Relaxed structures: W4Rh5Zn

Films of W4Rh5Zn with (101) faces were cut to different thicknesses. Each has the bulk's composition, and bare surfaces. Indices refer to the conventional cell of the ordered crystal (P4/mmm). On the tetragonal axes of the simpler crystal in which Zn and W aren't told apart, (101) is of the type {501}. The in-plane lattice was held at the bulk's, and all atoms relaxed.

The (101) surface of W4Rh5Zn (P4/mmm), 5.4 Å film, relaxed in r2SCAN:
20
Lattice="19.0873 0 0 0 2.7577 0 0 0 17.924" pbc="T T F"
Rh 11.507 1.379 6.602
W 1.808 0 6.659
W 5.862 0 7.172
Rh 14.928 1.379 7.284
Zn 9.45 0 7.431
Rh 18.929 1.379 7.662
Rh 3.702 1.379 7.852
W 12.887 0 8.296
Rh 7.566 1.379 8.567
W 16.696 0 8.746
W 1.595 0 9.178
Rh 10.724 1.379 9.357
W 5.403 0 9.628
Rh 14.588 1.379 10.072
Rh 18.448 1.379 10.262
Zn 8.84 0 10.493
Rh 3.363 1.379 10.64
W 12.429 0 10.752
W 16.482 0 11.265
Rh 6.783 1.379 11.322

The (101) surface of W4Rh5Zn (P4/mmm), 5.4 Å film, relaxed in PBEsol:
20
Lattice="19.0092 0 0 0 2.7465 0 0 0 17.924" pbc="T T F"
Rh 11.452 1.373 6.619
W 1.807 0 6.677
W 5.832 0 7.169
Rh 14.87 1.373 7.279
Zn 9.395 0 7.438
Rh 18.862 1.373 7.671
Rh 3.691 1.373 7.874
W 12.845 0 8.294
Rh 7.516 1.373 8.577
W 16.634 0 8.719
W 1.582 0 9.205
Rh 10.699 1.373 9.347
W 5.371 0 9.63
Rh 14.525 1.373 10.05
Rh 18.362 1.373 10.253
Zn 8.821 0 10.486
Rh 3.345 1.373 10.645
W 12.384 0 10.755
W 16.409 0 11.247
Rh 6.763 1.373 11.305

The (101) surface of W4Rh5Zn (P4/mmm), 8.2 Å film, relaxed in r2SCAN:
30
Lattice="19.0873 0 0 0 2.7577 0 0 0 20.6417" pbc="T T F"
W 1.791 0 6.62
Rh 11.566 1.379 6.587
W 5.763 0 7.162
Rh 15.018 1.379 7.24
Zn 9.453 0 7.476
Rh 18.858 1.379 7.629
Rh 3.63 1.379 7.993
W 12.946 0 8.233
Rh 7.493 1.379 8.559
W 16.75 0 8.702
W 1.488 0 9.137
Rh 10.912 1.379 9.261
W 5.388 0 9.656
Rh 14.657 1.379 9.876
Zn 8.946 0 10.321
Rh 18.49 1.379 10.321
Rh 3.235 1.379 10.766
W 12.504 0 10.986
Rh 6.98 1.379 11.381
W 16.404 0 11.505
W 1.142 0 11.94
Rh 10.399 1.379 12.082
W 4.945 0 12.408
Rh 14.262 1.379 12.649
Rh 18.121 1.379 13.013
Zn 8.439 0 13.166
Rh 2.874 1.379 13.402
W 12.128 0 13.48
W 16.101 0 14.022
Rh 6.326 1.379 14.055

The (101) surface of W4Rh5Zn (P4/mmm), 8.2 Å film, relaxed in PBEsol:
30
Lattice="19.0092 0 0 0 2.7465 0 0 0 20.6417" pbc="T T F"
W 1.79 0 6.635
Rh 11.505 1.373 6.606
W 5.73 0 7.174
Rh 14.956 1.373 7.246
Zn 9.402 0 7.486
Rh 18.792 1.373 7.64
Rh 3.612 1.373 8.014
W 12.9 0 8.235
Rh 7.445 1.373 8.574
W 16.685 0 8.703
W 1.482 0 9.156
Rh 10.87 1.373 9.264
W 5.359 0 9.674
Rh 14.6 1.373 9.871
Zn 8.909 0 10.321
Rh 18.414 1.373 10.321
Rh 3.218 1.373 10.771
W 12.46 0 10.968
Rh 6.949 1.373 11.378
W 16.336 0 11.485
W 1.134 0 11.939
Rh 10.374 1.373 12.068
W 4.919 0 12.407
Rh 14.206 1.373 12.628
Rh 18.036 1.373 13.002
Zn 8.417 0 13.156
Rh 2.863 1.373 13.396
W 12.088 0 13.467
W 16.029 0 14.007
Rh 6.313 1.373 14.036

The (101) surface of W4Rh5Zn (P4/mmm), 10.9 Å film, relaxed in r2SCAN:
40
Lattice="19.0873 0 0 0 2.7577 0 0 0 23.3594" pbc="T T F"
Rh 11.491 1.379 6.542
W 1.825 0 6.685
W 5.734 0 7.227
Rh 15.013 1.379 7.209
Zn 9.412 0 7.423
Rh 18.88 1.379 7.665
Rh 3.634 1.379 8.049
W 12.931 0 8.182
Rh 7.496 1.379 8.54
W 16.72 0 8.721
W 1.477 0 9.198
Rh 10.893 1.379 9.193
W 5.419 0 9.747
Rh 14.633 1.379 9.83
Zn 8.944 0 10.284
Rh 18.466 1.379 10.343
Rh 3.262 1.379 10.845
W 12.497 0 10.872
W 16.361 0 11.403
Rh 7.033 1.379 11.416
Rh 10.46 1.379 11.943
W 1.132 0 11.956
W 4.996 0 12.487
Rh 14.231 1.379 12.514
Rh 18.115 1.379 13.017
Zn 8.55 0 13.075
Rh 2.86 1.379 13.53
W 12.075 0 13.612
W 16.017 0 14.162
Rh 6.6 1.379 14.167
W 0.774 0 14.638
Rh 9.997 1.379 14.819
W 4.562 0 15.178
Rh 13.86 1.379 15.311
Rh 17.701 1.379 15.695
Zn 8.082 0 15.937
W 11.759 0 16.133
Rh 2.481 1.379 16.15
W 15.669 0 16.674
Rh 6.002 1.379 16.817

The (101) surface of W4Rh5Zn (P4/mmm), 10.9 Å film, relaxed in PBEsol:
40
Lattice="19.0092 0 0 0 2.7465 0 0 0 23.3594" pbc="T T F"
Rh 11.434 1.373 6.568
W 1.823 0 6.699
W 5.698 0 7.235
Rh 14.954 1.373 7.223
Zn 9.362 0 7.446
Rh 18.815 1.373 7.676
Rh 3.616 1.373 8.075
W 12.888 0 8.18
Rh 7.441 1.373 8.558
W 16.662 0 8.716
W 1.47 0 9.217
Rh 10.862 1.373 9.206
W 5.39 0 9.764
Rh 14.581 1.373 9.831
Zn 8.907 0 10.284
Rh 18.386 1.373 10.348
W 12.452 0 10.88
Rh 3.243 1.373 10.854
W 16.294 0 11.408
Rh 6.999 1.373 11.421
Rh 10.423 1.373 11.939
W 1.128 0 11.951
W 4.97 0 12.479
Rh 14.179 1.373 12.505
Rh 18.045 1.373 13.012
Zn 8.515 0 13.075
Rh 2.841 1.373 13.529
W 12.032 0 13.596
W 15.952 0 14.143
Rh 6.56 1.373 14.154
W 0.76 0 14.644
Rh 9.981 1.373 14.801
W 4.534 0 15.179
Rh 13.806 1.373 15.284
Rh 17.616 1.373 15.684
Zn 8.06 0 15.913
W 11.724 0 16.125
Rh 2.467 1.373 16.137
W 15.598 0 16.66
Rh 5.988 1.373 16.792
